Relaxed structures: TiFe2

In TiFe2, every Ti atom was replaced by Hf or W. Each began in the structure of TiFe2, and the atoms and the lattice relaxed within its symmetry.

WFe2 (P63/mmc), held on the lattice of TiFe2, spin-polarized, relaxed in PBEsol (VASP) (doubtful):
{"group": "P6_3/mmc", "cell": {"a": 4.635, "c": 7.628}, "sites": [["Fe", "2a", 0, 0, 0], ["Fe", "6h", 0.1707, 0.3413, 0.75], ["W", "4f", "1/3", "2/3", 0.0685]]}
